Relaxed structures: InAl2P2As

The amount of Cd in InAl2P2As was varied, by putting it in place of one In atom in cells of 54 and 24 atoms. In each cell the atoms and the lattice relaxed.

Cd substituting for In in InAl2P2As (P3m1), 11.1% Cd, relaxed in r2SCAN (VASP):
{"group": "R3m", "cell": {"a": 11.972, "c": 29.821}, "sites": [["Al", "9b", 0.1105, 0.221, 0.886], ["Al", "9b", 0.1105, 0.5553, 0.887], ["Al", "9b", 0.1106, 0.5553, 0.2201], ["Al", "9b", 0.2219, 0.1109, 0.7823], ["Al", "9b", 0.222, 0.444, 0.1158], ["Al", "9b", 0.2221, 0.1111, 0.1153], ["As", "9b", 0.2157, 0.1079, 0.034], ["As", "9b", 0.2218, 0.4436, 0.3668], ["As", "9b", 0.2221, 0.4442, 0.0337], ["Cd", "3a", 0, 0, 0.9912], ["In", "3a", 0, 0, 0.3299], ["In", "3a", 0, 0, 0.6635], ["In", "18c", 0.0037, 0.3355, 0.6637], ["P", "3a", 0, 0, 0.2445], ["P", "3a", 0, 0, 0.5779], ["P", "3a", 0, 0, 0.9079], ["P", "9b", 0.1102, 0.5551, 0.4731], ["P", "9b", 0.111, 0.5555, 0.1403], ["P", "9b", 0.1111, 0.2222, 0.1405], ["P", "18c", 0.0001, 0.3328, 0.9114]]}

Cd substituting for In in InAl2P2As (P3m1), 11.1% Cd, relaxed in PBE (VASP):
{"group": "R3m", "cell": {"a": 12.065, "c": 30.07}, "sites": [["Al", "9b", 0.1107, 0.5553, 0.2173], ["Al", "9b", 0.111, 0.2219, 0.2174], ["Al", "9b", 0.111, 0.2221, 0.8845], ["Al", "9b", 0.2213, 0.1107, 0.1142], ["Al", "9b", 0.2219, 0.4438, 0.4464], ["Al", "9b", 0.222, 0.444, 0.1132], ["As", "9b", 0.1071, 0.2142, 0.966], ["As", "9b", 0.1103, 0.5551, 0.9664], ["As", "9b", 0.1108, 0.5554, 0.2996], ["Cd", "3a", 0, 0, 0.0097], ["In", "3a", 0, 0, 0.3367], ["In", "3a", 0, 0, 0.6702], ["In", "18c", 0.0018, 0.3311, 0.003], ["P", "3a", 0, 0, 0.0927], ["P", "3a", 0, 0, 0.4223], ["P", "3a", 0, 0, 0.7556], ["P", "9b", 0.2217, 0.4434, 0.8602], ["P", "9b", 0.2221, 0.1111, 0.8593], ["P", "9b", 0.2222, 0.4444, 0.1929], ["P", "18c", 0.0006, 0.3338, 0.7554]]}

Cd substituting for In in InAl2P2As (P3m1), 25% Cd, spin-polarized, relaxed in r2SCAN (VASP):
{"group": "P3m1", "cell": {"a": 7.947, "c": 9.992}, "sites": [["Al", "1b", "1/3", "2/3", 0.655], ["Al", "1c", "2/3", "1/3", 0.3384], ["Al", "3d", 0.1664, 0.3328, 0.3413], ["Al", "3d", 0.3342, 0.1671, 0.6518], ["As", "1b", "1/3", "2/3", 0.9], ["As", "3d", 0.3262, 0.1631, 0.8963], ["Cd", "1a", 0, 0, 0.026], ["In", "3d", 0.5018, 0.0036, 0.0093], ["P", "1a", 0, 0, 0.275], ["P", "1c", "2/3", "1/3", 0.5761], ["P", "3d", 0.0002, 0.5001, 0.265], ["P", "3d", 0.1676, 0.3352, 0.5795]]}

Cd substituting for In in InAl2P2As (P3m1), 25% Cd, spin-polarized, relaxed in PBE (VASP):
{"group": "P3m1", "cell": {"a": 8.007, "c": 10.076}, "sites": [["Al", "1b", "1/3", "2/3", 0.6545], ["Al", "1c", "2/3", "1/3", 0.3387], ["Al", "3d", 0.1666, 0.3332, 0.3414], ["Al", "3d", 0.3341, 0.167, 0.6509], ["As", "1b", "1/3", "2/3", 0.9], ["As", "3d", 0.3242, 0.1621, 0.8959], ["Cd", "1a", 0, 0, 0.0282], ["In", "3d", 0.5023, 0.0045, 0.0094], ["P", "1a", 0, 0, 0.2763], ["P", "1c", "2/3", "1/3", 0.576], ["P", "3d", 0.0001, 0.5, 0.2653], ["P", "3d", 0.1677, 0.3353, 0.5791]]}
